Cubic Au2InScF6 from first principles

This crystal was modelled from Tl2InGaF6 (Fm-3m) by replacing Ga by Sc, then replacing Tl by Au.

Method
PBEsol: plane-wave DFT (VASP), gave the structure
PET-MAD-S 1.6: machine-learned potential, relaxed for itself

Computing times, on virtual CPUs of a shared server
Method | k-points | One run
PBEsol (VASP) | 6×6×6 | 2.6 min on 1 CPU
r2SCAN (VASP) | 6×6×6 | 10 min on 1 CPU
PET-MAD-S 1.6 | n/a | under 1 s on 1 CPU
One run is the wall time to compute the 10-atom cell from scratch, at fixed geometry with those k-points, plus any analysis of its bands, orbitals and charges, which differs between methods.

A machine-learned potential finds that this structure, once disturbed, distorts and gains at least 352 meV per atom. The density of states is a broadened average over interpolated bands, and can be 20% or more from the value at the Fermi level itself.

Structure
{"space_group": "Fm-3m (No. 225)", "abc_angstrom": [8.362, 8.362, 8.362], "angles": [90, 90, 90], "sites": [["F", "24e", 0, 0, 0.256], ["Sc", "4b", 0, 0, 0.5], ["In", "4a", 0, 0, 0], ["Au", "8c", 0.25, 0.25, 0.25]]}

Properties
Method | Formation energy (eV/atom) | Volume per atom (Å³) | Density of states at E_F (states/eV per atom)
PBEsol | −1.910 | 14.62 | 0.35
PET-MAD-S 1.6 | −2.191 | 14.96 | n/a

It has no band gap in PBEsol, and the states at the Fermi level are mainly Au s and F p.

Stability
At 0 K, PET-MAD-S 1.6 finds it unstable, with imaginary vibration at the zone centre (down to 55i cm⁻¹).